Trigonal V3WNi3Si5 from first principles

V3WNi3Si5 was built from V3RuNi3Si5 (R3m; itself made from NiSi2 by substitution) by replacing Ru by W.

How was it computed?
The geometry is from PBEsol (VASP, 500 eV cutoff) under symmetry constraints. Single-point runs followed with r2SCAN (VASP). Values from the machine-learned potential MACE-MPA-0 follow a separate relaxation.

Computing times, on virtual CPUs of a shared Intel Xeon server
Method | k-points | One run
PBEsol (VASP) | 9×9×9 | not given
r2SCAN (VASP) | 9×9×9 | not given
MACE-MPA-0 | n/a | under 1 s on 1 CPU
PBEsol+DMFT (w2dynamics) | 10×10×10 | 21 min on 16 CPUs
One run is the wall time to compute the 12-atom cell from scratch, at fixed geometry with those k-points, plus any analysis of its bands, orbitals and charges, which differs between methods. DMFT's k-points and times are for primitive cells, which can have fewer atoms, and one run covers its bands and all the iterations of its loop.

A machine-learned potential finds that this structure, once disturbed, distorts and gains at least 25 meV per atom. The spins were started parallel, and another order may lie lower.

Where are the atoms?
{"space_group": "R3m (No. 160, hexagonal axes)", "abc_angstrom": [3.747, 3.747, 41.367], "angles": [90, 90, 120], "sites": [["Si", "3a", 0, 0, 0.6996], ["Si", "3a", 0, 0, 0.4401], ["Si", "3a", 0, 0, 0.8134], ["Si", "3a", 0, 0, 0.9337], ["Si", "3a", 0, 0, 0.3022], ["V", "3a", 0, 0, 0.0664], ["V", "3a", 0, 0, 0.1859], ["V", "3a", 0, 0, 0.5586], ["Ni", "3a", 0, 0, 0.7552], ["Ni", "3a", 0, 0, 0.4955], ["Ni", "3a", 0, 0, 0.2482], ["W", "3a", 0, 0, 0.0013]]}

What does the calculation predict?
Property | Method and value
Formation energy (eV/atom) | PBEsol gives −0.148, MACE-MPA-0 gives −0.114
Spin moment per atom (μB) | PBEsol gives 0.09, r2SCAN gives 0.19
Volume per atom (Å³) | PBEsol gives 13.97, MACE-MPA-0 gives 14.08
Bulk modulus (GPa) | MACE-MPA-0 gives 148

It has no band gap in PBEsol. Dynamical mean-field theory (PBEsol+DMFT in w2dynamics; U = 8.5 eV and J = 0.93 eV on Ni d; U = 4.9 eV and J = 0.64 eV on V d) describes the paramagnet at 600 K. Such results depend on U and J. The paramagnet is a Fermi liquid. It has a mass enhancement of 1.5 and no large unscreened d moment.

What is known of its stability?
At 0 K, MACE-MPA-0 finds it unstable, with imaginary vibration in a supercell of 48 atoms (down to 125i cm⁻¹).